Relaxed structures: MgZnSiO4

In MgZnSiO4, a fraction x of the Si atoms was replaced by Ge. Every composition used one cell of 14 atoms with 2 of these sites, and the atoms and the lattice relaxed.

MgZnGeO4 (Imma), relaxed in PBEsol (VASP):
{"group": "Imma", "cell": {"a": 5.843, "b": 5.904, "c": 8.299}, "sites": [["Ge", "4e", 0, 0.25, 0.1242], ["Mg", "4b", 0, 0, 0.5], ["O", "8h", 0, 0.0038, 0.2505], ["O", "8i", 0.2484, 0.25, 0.4982], ["Zn", "4d", 0.25, 0.25, 0.75]]}
